Crystal record: Pd3Ge4 (C2/m)

This crystal was derived from Ni3Ge4 (C2/m) by replacing Ni by Pd.

The geometry is from r2SCAN (VASP, 500 eV cutoff) under symmetry constraints. Values from PBEsol (GPAW) and the machine-learned potential MACE-MPA-0 follow a separate relaxation.

Computing times, on virtual CPUs of a shared Intel Xeon server
Method | k-points | One run
r2SCAN (VASP) | 11×11×9 | not given
r2SCAN (GPAW) | 11×11×9 | 23 min on 8 CPUs
PBEsol (GPAW) | 11×11×9 | 4.7 min on 8 CPUs
mTASK (VASP) | 11×11×9 | not given
MACE-MPA-0 | n/a | under 1 s on 1 CPU
One run is the wall time to compute the 7-atom cell from scratch, at fixed geometry with those k-points, plus any analysis of its bands, orbitals and charges, which differs between methods.

The density of states is a broadened average over interpolated bands, and can be 20% or more from the value at the Fermi level itself.

The crystal is monoclinic (C2/m). Its primitive cell in POSCAR format:
Pd3Ge4
1.0
6.1677 -1.8662 0.3941
6.1677 1.8662 0.3941
-0.902 0 5.1557
Pd Ge
3 4
Direct
0 0 0
0.1966 0.1966 0.3331
0.8034 0.8034 0.6669
0.1829 0.1829 0.8296
0.8171 0.8171 0.1704
0.4469 0.4469 0.6853
0.5531 0.5531 0.3147

Method | Formation energy (eV/atom) | Volume per atom (Å³) | Bulk modulus (GPa) | Density of states at E_F (states/eV per atom)
r2SCAN | −0.263 | 17.14 | n/a | 0.32
PBEsol | −0.363 | 16.81 | n/a | 0.33
MACE-MPA-0 | −0.312 | 17.58 | 106 | n/a

It has no band gap in r2SCAN, and the states at the Fermi level are mainly Pd d and Ge p.

At 0 K, MACE-MPA-0 finds it unstable, with imaginary vibration in a supercell of 56 atoms (down to 39i cm⁻¹).